Relaxed structures: CoPd2Al3

In CoPd2Al3, one Co atom in 4 was replaced by Fe, Ru or Au. All runs used one cell of 24 atoms, in which the atoms and the lattice relaxed.

CoPd2Al3 (P4/mmm), spin-polarized, relaxed in r2SCAN+rVV10:
{"group": "P4/mmm", "cell": {"a": 2.924, "c": 9.263}, "sites": [["Al", "1d", 0.5, 0.5, 0.5], ["Al", "2h", 0.5, 0.5, 0.1469], ["Co", "1a", 0, 0, 0], ["Pd", "2g", 0, 0, 0.3236]]}

CoPd2Al3 (P4/mmm), spin-polarized, relaxed in HSE06 (doubtful):
{"group": "P4/mmm", "cell": {"a": 3.028, "c": 8.869}, "sites": [["Al", "1d", 0.5, 0.5, 0.5], ["Al", "2h", 0.5, 0.5, 0.1531], ["Co", "1a", 0, 0, 0], ["Pd", "2g", 0, 0, 0.3314]]}

Fe substituting for Co in CoPd2Al3 (P4/mmm), 1 in 4, spin-polarized, relaxed in r2SCAN (doubtful):
{"group": "I4/mmm", "cell": {"a": 5.853, "c": 18.684}, "sites": [["Al", "8f", 0.25, 0.25, 0.25], ["Al", "16m", 0.2495, 0.2495, 0.4262], ["Co", "2b", 0, 0, 0.5], ["Co", "4c", 0, 0.5, 0], ["Fe", "2a", 0, 0, 0], ["Pd", "4e", 0, 0, 0.1626], ["Pd", "4e", 0, 0, 0.3384], ["Pd", "8g", 0, 0.5, 0.1619]]}

Fe substituting for Co in CoPd2Al3 (P4/mmm), 1 in 4, spin-polarized, relaxed in PBEsol:
{"group": "I4/mmm", "cell": {"a": 5.782, "c": 18.891}, "sites": [["Al", "8f", 0.25, 0.25, 0.25], ["Al", "16m", 0.2494, 0.2494, 0.0732], ["Co", "2b", 0, 0, 0.5], ["Co", "4c", 0, 0.5, 0], ["Fe", "2a", 0, 0, 0], ["Pd", "4e", 0, 0, 0.1605], ["Pd", "4e", 0, 0, 0.3403], ["Pd", "8g", 0, 0.5, 0.1618]]}

Fe substituting for Co in CoPd2Al3 (P4/mmm), 1 in 4, spin-polarized, relaxed in r2SCAN+rVV10 (doubtful):
{"group": "I4/mmm", "cell": {"a": 5.836, "c": 18.649}, "sites": [["Al", "8f", 0.25, 0.25, 0.25], ["Al", "16m", 0.2495, 0.2495, 0.4262], ["Co", "2b", 0, 0, 0.5], ["Co", "4c", 0, 0.5, 0], ["Fe", "2a", 0, 0, 0], ["Pd", "4e", 0, 0, 0.1624], ["Pd", "4e", 0, 0, 0.3385], ["Pd", "8g", 0, 0.5, 0.1619]]}

Ru substituting for Co in CoPd2Al3 (P4/mmm), 1 in 4, spin-polarized, relaxed in r2SCAN:
{"group": "I4/mmm", "cell": {"a": 5.86, "c": 18.781}, "sites": [["Al", "8f", 0.25, 0.25, 0.25], ["Al", "16m", 0.2462, 0.2462, 0.4256], ["Co", "2b", 0, 0, 0.5], ["Co", "4c", 0, 0.5, 0], ["Pd", "4e", 0, 0, 0.1618], ["Pd", "4e", 0, 0, 0.3374], ["Pd", "8g", 0, 0.5, 0.1619], ["Ru", "2a", 0, 0, 0]]}

Ru substituting for Co in CoPd2Al3 (P4/mmm), 1 in 4, spin-polarized, relaxed in PBEsol:
{"group": "I4/mmm", "cell": {"a": 5.825, "c": 18.837}, "sites": [["Al", "8f", 0.25, 0.25, 0.25], ["Al", "16m", 0.246, 0.246, 0.4253], ["Co", "2b", 0, 0, 0.5], ["Co", "4c", 0, 0.5, 0], ["Pd", "4e", 0, 0, 0.1609], ["Pd", "4e", 0, 0, 0.337], ["Pd", "8g", 0, 0.5, 0.162], ["Ru", "2a", 0, 0, 0]]}

Ru substituting for Co in CoPd2Al3 (P4/mmm), 1 in 4, spin-polarized, relaxed in r2SCAN+rVV10:
{"group": "I4/mmm", "cell": {"a": 5.845, "c": 18.736}, "sites": [["Al", "8f", 0.25, 0.25, 0.25], ["Al", "16m", 0.2461, 0.2461, 0.4255], ["Co", "2b", 0, 0, 0.5], ["Co", "4c", 0, 0.5, 0], ["Pd", "4e", 0, 0, 0.1617], ["Pd", "4e", 0, 0, 0.3372], ["Pd", "8g", 0, 0.5, 0.1619], ["Ru", "2a", 0, 0, 0]]}

Ru substituting for Co in CoPd2Al3 (P4/mmm), 1 in 4, spin-polarized, relaxed in HSE06 (doubtful):
{"group": "I4/mmm", "cell": {"a": 6.068, "c": 17.775}, "sites": [["Al", "8f", 0.25, 0.25, 0.25], ["Al", "16m", 0.2494, 0.2494, 0.423], ["Co", "2b", 0, 0, 0.5], ["Co", "4c", 0, 0.5, 0], ["Pd", "4e", 0, 0, 0.1668], ["Pd", "4e", 0, 0, 0.3342], ["Pd", "8g", 0, 0.5, 0.1661], ["Ru", "2a", 0, 0, 0]]}

Au substituting for Co in CoPd2Al3 (P4/mmm), 1 in 4, spin-polarized, relaxed in r2SCAN:
{"group": "I4/mmm", "cell": {"a": 6.027, "c": 18.15}, "sites": [["Al", "8f", 0.25, 0.25, 0.25], ["Al", "16m", 0.2385, 0.2385, 0.4215], ["Au", "2a", 0, 0, 0], ["Co", "2b", 0, 0, 0.5], ["Co", "4c", 0, 0.5, 0], ["Pd", "4e", 0, 0, 0.1653], ["Pd", "4e", 0, 0, 0.3319], ["Pd", "8g", 0, 0.5, 0.1633]]}

Au substituting for Co in CoPd2Al3 (P4/mmm), 1 in 4, spin-polarized, relaxed in PBEsol:
{"group": "I4/mmm", "cell": {"a": 5.932, "c": 18.483}, "sites": [["Al", "8f", 0.25, 0.25, 0.25], ["Al", "16m", 0.2389, 0.2389, 0.4224], ["Au", "2a", 0, 0, 0], ["Co", "2b", 0, 0, 0.5], ["Co", "4c", 0, 0.5, 0], ["Pd", "4e", 0, 0, 0.1635], ["Pd", "4e", 0, 0, 0.3315], ["Pd", "8g", 0, 0.5, 0.1609]]}

Au substituting for Co in CoPd2Al3 (P4/mmm), 1 in 4, spin-polarized, relaxed in r2SCAN+rVV10:
{"group": "I4/mmm", "cell": {"a": 6.011, "c": 18.108}, "sites": [["Al", "8f", 0.25, 0.25, 0.25], ["Al", "16m", 0.2386, 0.2386, 0.4215], ["Au", "2a", 0, 0, 0], ["Co", "2b", 0, 0, 0.5], ["Co", "4c", 0, 0.5, 0], ["Pd", "4e", 0, 0, 0.1651], ["Pd", "4e", 0, 0, 0.3319], ["Pd", "8g", 0, 0.5, 0.1634]]}

Au substituting for Co in CoPd2Al3 (P4/mmm), 1 in 4, spin-polarized, relaxed in HSE06 (doubtful):
{"group": "I4/mmm", "cell": {"a": 6.123, "c": 17.805}, "sites": [["Al", "8f", 0.25, 0.25, 0.25], ["Al", "16m", 0.2409, 0.2409, 0.4193], ["Au", "2a", 0, 0, 0], ["Co", "2b", 0, 0, 0.5], ["Co", "4c", 0, 0.5, 0], ["Pd", "4e", 0, 0, 0.1674], ["Pd", "4e", 0, 0, 0.3319], ["Pd", "8g", 0, 0.5, 0.1653]]}
